Relaxed structures: Ru3Rh2Al5

Biaxial strain was applied to Ru3Rh2Al5 in the (100) plane. Positive strain is tensile. The atoms and the rest of the lattice relaxed, so that the only stress is the imposed one.

Ru3Rh2Al5 (P4/mmm), relaxed in PBEsol:
{"group": "P4/mmm", "cell": {"a": 2.972, "c": 14.882}, "sites": [["Al", "1b", 0, 0, 0.5], ["Al", "2g", 0, 0, 0.0977], ["Al", "2g", 0, 0, 0.3022], ["Rh", "2h", 0.5, 0.5, 0.1999], ["Ru", "1c", 0.5, 0.5, 0], ["Ru", "2h", 0.5, 0.5, 0.3998]]}

Ru3Rh2Al5 (P4/mmm), -2% biaxial strain in the (100) plane, relaxed in PBEsol:
{"group": "Pmmm", "cell": {"a": 2.913, "b": 3.027, "c": 14.584}, "sites": [["Al", "1c", 0, 0, 0.5], ["Al", "2q", 0, 0, 0.0978], ["Al", "2q", 0, 0, 0.3022], ["Rh", "2t", 0.5, 0.5, 0.2], ["Ru", "1f", 0.5, 0.5, 0], ["Ru", "2t", 0.5, 0.5, 0.3999]]}

Ru3Rh2Al5 (P4/mmm), -1% biaxial strain in the (100) plane, relaxed in PBEsol:
{"group": "Pmmm", "cell": {"a": 2.942, "b": 2.998, "c": 14.733}, "sites": [["Al", "1c", 0, 0, 0.5], ["Al", "2q", 0, 0, 0.0977], ["Al", "2q", 0, 0, 0.3022], ["Rh", "2t", 0.5, 0.5, 0.1999], ["Ru", "1f", 0.5, 0.5, 0], ["Ru", "2t", 0.5, 0.5, 0.3998]]}

Ru3Rh2Al5 (P4/mmm), +1% biaxial strain in the (100) plane, relaxed in PBEsol:
{"group": "Pmmm", "cell": {"a": 2.948, "b": 3.002, "c": 15.031}, "sites": [["Al", "1c", 0, 0, 0.5], ["Al", "2q", 0, 0, 0.0977], ["Al", "2q", 0, 0, 0.3022], ["Rh", "2t", 0.5, 0.5, 0.1999], ["Ru", "1f", 0.5, 0.5, 0], ["Ru", "2t", 0.5, 0.5, 0.3998]]}

Ru3Rh2Al5 (P4/mmm), +2% biaxial strain in the (100) plane, relaxed in PBEsol:
{"group": "Pmmm", "cell": {"a": 2.926, "b": 3.031, "c": 15.18}, "sites": [["Al", "1c", 0, 0, 0.5], ["Al", "2q", 0, 0, 0.0977], ["Al", "2q", 0, 0, 0.3021], ["Rh", "2t", 0.5, 0.5, 0.2], ["Ru", "1f", 0.5, 0.5, 0], ["Ru", "2t", 0.5, 0.5, 0.3998]]}

Ru3Rh2Al5 (P4/mmm), +2% biaxial strain in the (100) plane, other dimensions held, relaxed in PBEsol:
{"group": "Pmmm", "cell": {"a": 2.972, "b": 3.031, "c": 15.18}, "sites": [["Al", "1c", 0, 0, 0.5], ["Al", "2q", 0, 0, 0.0975], ["Al", "2q", 0, 0, 0.3023], ["Rh", "2t", 0.5, 0.5, 0.2], ["Ru", "1f", 0.5, 0.5, 0], ["Ru", "2t", 0.5, 0.5, 0.3998]]}
